Computed properties of NbMoS4 (Pmma)

NbMoS4 was modelled from WMoS4 (Pmma; itself made from WS2 by substitution) by replacing W by Nb.

Method
Structure relaxed by PBE+D3(BJ) in the program VASP.

Computing times, on virtual CPUs of a shared server
Method | k-points | One run
PBE+D3(BJ) (VASP) | 3×11×6 | 3.3 min on 2 CPUs
One run is the wall time to compute the 12-atom cell from scratch, at fixed geometry with those k-points, plus any analysis of its bands, orbitals and charges, which differs between methods.

The density of states is a broadened average over interpolated bands, and can be 20% or more from the value at the Fermi level itself. The orbitals' densities at the program's own Fermi level add up to more than the PBE+D3(BJ) density of states. Two such values in three are over 10% too low, and some by half. The formation energy's elemental references include the S8 molecule.

Structure
data_NbMoS4
_symmetry_space_group_name_H-M 'Pmma'
_symmetry_Int_Tables_number 51
_cell_length_a 11.87
_cell_length_b 3.232
_cell_length_c 5.603
_cell_angle_alpha 90
_cell_angle_beta 90
_cell_angle_gamma 90
loop_
_atom_site_label
_atom_site_fract_x
_atom_site_fract_y
_atom_site_fract_z
S1 0.6202 0 0.1723
S2 0.1179 0.5 0.3374
Mo1 0.25 0.5 0.6643
Nb1 0.25 0 0.1687

Properties
Formation energy (eV/atom): PBE+D3(BJ) gives −1.076
Volume per atom (Å³): PBE+D3(BJ) gives 17.91
Density of states within 0.4 eV of E_F (states/eV per atom): PBE+D3(BJ) gives 0.45

It has no band gap in PBE+D3(BJ), and the states at the Fermi level are mainly Mo d, Nb d and S p. The tight-binding model GFN1-xTB disagrees on the density of states within 0.4 eV of E_F, giving 0.58 states/eV per atom.